Relaxed structures: Si15P

A second P atom was put on Si sites at different distances from the first, in P-doped Si. All runs used one cell of 16 atoms, in which the atoms and the lattice relaxed.

Si15P (F-43m), relaxed in r2SCAN (our DFT code):
{"group": "F-43m", "cell": {"a": 10.838}, "sites": [["P", "4d", 0.25, 0.25, 0.75], ["Si", "4c", 0.25, 0.25, 0.25], ["Si", "16e", 0.1242, 0.1242, 0.8758], ["Si", "16e", 0.1254, 0.1254, 0.3746], ["Si", "24f", 0, 0, 0.2517]]}

Si15P (F-43m), relaxed in PBE (VASP):
{"group": "F-43m", "cell": {"a": 10.886}, "sites": [["P", "4d", 0.25, 0.25, 0.75], ["Si", "4c", 0.25, 0.25, 0.25], ["Si", "16e", 0.1241, 0.1241, 0.8759], ["Si", "16e", 0.1254, 0.1254, 0.3746], ["Si", "24f", 0, 0, 0.2517]]}

Si7P (R-3m), close pair, relaxed in r2SCAN (our DFT code):
{"group": "R-3m", "cell": {"a": 7.57, "c": 19.355}, "sites": [["P", "6c", 0, 0, 0.0733], ["Si", "6c", 0, 0, 0.4384], ["Si", "18h", 0.0008, 0.5004, 0.0616], ["Si", "18h", 0.0032, 0.5016, 0.56]]}

Si7P (R-3m), close pair, relaxed in PBE (VASP):
{"group": "R-3m", "cell": {"a": 7.602, "c": 19.396}, "sites": [["P", "6c", 0, 0, 0.0708], ["Si", "6c", 0, 0, 0.4386], ["Si", "18h", 0.0013, 0.5006, 0.0616], ["Si", "18h", 0.002, 0.501, 0.5602]]}

Si7P (Amm2), middle pair, relaxed in r2SCAN (our DFT code):
{"group": "Amm2", "cell": {"a": 3.83, "b": 7.606, "c": 10.783}, "sites": [["P", "2a", 0, 0, 0.3744], ["Si", "2a", 0, 0, 0.8739], ["Si", "2b", 0.5, 0, 0.2495], ["Si", "2b", 0.5, 0, 0.7513], ["Si", "4d", 0, 0.2493, 0.0005], ["Si", "4e", 0.5, 0.2472, 0.6249]]}

Si7P (Amm2), middle pair, relaxed in PBE (VASP):
{"group": "Amm2", "cell": {"a": 3.847, "b": 7.639, "c": 10.839}, "sites": [["P", "2a", 0, 0, 0.6256], ["Si", "2a", 0, 0, 0.1261], ["Si", "2b", 0.5, 0, 0.2486], ["Si", "2b", 0.5, 0, 0.7506], ["Si", "4d", 0, 0.2492, 0.9995], ["Si", "4e", 0.5, 0.2472, 0.3751]]}

Si7P (R-3m), far pair, relaxed in r2SCAN (our DFT code):
{"group": "R-3m", "cell": {"a": 7.621, "c": 18.707}, "sites": [["P", "6c", 0, 0, 0.1873], ["Si", "6c", 0, 0, 0.3125], ["Si", "18h", 0.0001, 0.5, 0.1883], ["Si", "18h", 0.0006, 0.5003, 0.6869]]}

Si7P (R-3m), far pair, relaxed in PBE (VASP):
{"group": "R-3m", "cell": {"a": 7.654, "c": 18.803}, "sites": [["P", "6c", 0, 0, 0.1873], ["Si", "6c", 0, 0, 0.3125], ["Si", "18h", 0.0001, 0.5001, 0.1884], ["Si", "18h", 0.0006, 0.5003, 0.6869]]}
